Crystal record: Be2CdZnTe2Se2 (Pmm2)

Be2CdZnTe2Se2 was modelled from Mg2CdZnTe4 (Pmm2; itself made from MgCdTe2 by substitution) by replacing 50% of the Te by Se in an ordered pattern, then replacing Mg by Be.

r2SCAN: meta-GGA DFT, gave the structure
HSE06: hybrid DFT, at the r2SCAN geometry
PBEsol: plane-wave DFT, relaxed for itself
HISS: hybrid DFT, at the r2SCAN geometry

Computing times, on virtual CPUs of a shared AMD EPYC server
Method | k-points | One run
r2SCAN | 6×3×5 | 55 s on 1 CPU
PBEsol | 6×3×5 | 30 s on 1 CPU
HISS | 4×2×3 | 84 s on 1 CPU
HSE06 | 4×2×3 | 69 s on 1 CPU
One run is the wall time to compute the 8-atom cell from scratch, at fixed geometry with those k-points, plus any analysis of its bands, orbitals and charges, which differs between methods.

Spin-orbit coupling is left out of the properties listed below, though the crystal holds Te. HISS is a doubly range-separated hybrid on PBE, with exact exchange only at middle range.

{"space_group": "Pmm2 (No. 25)", "abc_angstrom": [4.069, 8.07, 5.855], "angles": [90, 90, 90], "sites": [["Be", "2h", 0.5, 0.244, 0.5176], ["Zn", "1a", 0, 0, 0.9817], ["Cd", "1b", 0, 0.5, 0.9805], ["Se", "1c", 0.5, 0, 0.7369], ["Te", "2g", 0, 0.2385, 0.284], ["Se", "1d", 0.5, 0.5, 0.6976]]}

Be has 2 Se at 2.32 to 2.35 and 2 Te at 2.45 Å; Zn has 2 Se at 2.49 and 2 Te at 2.61 Å; Cd has 2 Se at 2.62 and 2 Te at 2.76 Å.

Property | Method and value
Band gap (eV) | r2SCAN gives 1.72, HSE06 gives 2.11, PBEsol gives 1.22, HISS gives 2.43
Formation energy (eV/atom) | r2SCAN gives −0.610, PBEsol gives −0.466
Volume per atom (Å³) | r2SCAN gives 24.03, PBEsol gives 23.42
Mean static permittivity | r2SCAN gives 9.8
Bulk modulus (GPa) | PBEsol gives 59
Harmonic-mean electron mass (m_e) | r2SCAN gives 0.221, PBEsol gives 0.187

In r2SCAN the gap is direct; the valence edge is mainly Te p.

At 0 K, r2SCAN finds no imaginary vibration at the zone centre.